Relaxed structures: TaVO5

Films of TaVO5 were cut with (001) or (010) faces. Each has the bulk's composition, and bare surfaces. Indices refer to the conventional cell of the ordered crystal (P21/m). The in-plane lattice was held at the bulk's, and all atoms relaxed.

TaVO5 (P21/m), relaxed in PBEsol+U (SIESTA):
{"group": "P2_1/m", "cell": {"a": 3.892, "b": 3.729, "c": 12.395, "beta": 90.08}, "sites": [["O", "2e", 0.0001, 0.75, 0.0657], ["O", "2e", 0.0069, 0.25, 0.2659], ["O", "2e", 0.0071, 0.75, 0.4346], ["O", "2e", 0.49, 0.75, 0.8888], ["O", "2e", 0.4919, 0.75, 0.5917], ["Ta", "2e", 0.0286, 0.25, 0.1131], ["V", "2e", 0.0943, 0.25, 0.4075]]}

The (001) surface of TaVO5 (P21/m), 12.4 Å film, relaxed in r2SCAN (VASP):
14
Lattice="3.9165 0 0 0 3.7219 0 0 0 23.7702" pbc="T T F"
O 3.897 2.791 6.554
O 1.951 0.93 6.905
Ta 0.044 0.93 7.11
O 0.011 0.93 8.993
V 0.361 0.93 10.736
O 1.96 0.93 10.737
O 0.026 2.791 11.09
O 3.878 0.93 12.681
O 1.944 2.791 13.034
V 3.544 2.791 13.034
O 3.894 2.791 14.777
Ta 3.86 2.791 16.661
O 1.953 2.791 16.865
O 0.007 0.93 17.217

The (001) surface of TaVO5 (P21/m), 12.4 Å film, relaxed in PBEsol (VASP):
14
Lattice="3.8972 0 0 0 3.7176 0 0 0 23.7702" pbc="T T F"
O 0.004 2.788 6.561
O 1.957 0.929 6.89
Ta 0.027 0.929 7.114
O 0.018 0.929 8.997
V 0.358 0.929 10.741
O 1.959 0.929 10.739
O 0.029 2.788 11.088
O 3.856 0.929 12.682
O 1.926 2.788 13.031
V 3.527 2.788 13.029
O 3.867 2.788 14.773
Ta 3.859 2.788 16.656
O 1.928 2.788 16.881
O 3.881 0.929 17.209

The (001) surface of TaVO5 (P21/m), 12.4 Å film, relaxed in PBEsol+U (SIESTA):
14
Lattice="3.8926 0 0 0 3.7287 0 0 0 23.7702" pbc="T T F"
O 0.008 2.797 6.574
O 1.963 0.932 6.874
Ta 0.044 0.932 7.108
O 0.021 0.932 8.984
V 0.361 0.932 10.738
O 1.972 0.932 10.745
O 0.021 2.797 11.084
O 3.86 0.932 12.686
O 1.909 2.797 13.025
V 3.519 2.797 13.033
O 3.86 2.797 14.786
Ta 3.837 2.797 16.663
O 1.918 2.797 16.896
O 3.872 0.932 17.196

The (010) surface of TaVO5 (P21/m), 9.3 Å film, relaxed in PBEsol+U (SIESTA):
35
Lattice="12.3949 -0.0028 0 -0.0046 3.8926 0 0 0 20.4352" pbc="T T F"
O 1.296 1.9 5.958
O 5.041 1.873 6.247
O 3.259 3.817 6.326
Ta 1.3 0.01 6.423
O 11.728 3.838 6.484
O 6.818 3.801 6.578
V 5.013 0.291 6.655
O 1.144 0.025 8.265
V 7.35 3.583 8.294
Ta 11.029 3.823 8.268
O 9.137 3.862 8.254
O 5.219 0.119 8.392
O 11.148 1.91 8.367
O 7.3 1.964 8.4
O 11.688 -0.002 10.218
O 3.286 0.111 10.218
O 6.927 0.067 10.218
Ta 1.401 0.181 10.218
V 5.034 0.496 10.218
O 1.34 2.036 10.218
O 5.024 2.103 10.218
O 5.219 0.119 12.043
O 7.3 1.964 12.035
O 11.148 1.91 12.069
V 7.35 3.583 12.142
O 1.144 0.025 12.17
Ta 11.029 3.823 12.168
O 9.137 3.862 12.181
V 5.013 0.291 13.78
O 6.818 3.801 13.857
Ta 1.3 0.01 14.012
O 11.728 3.838 13.951
O 3.259 3.817 14.109
O 5.041 1.873 14.188
O 1.296 1.9 14.477
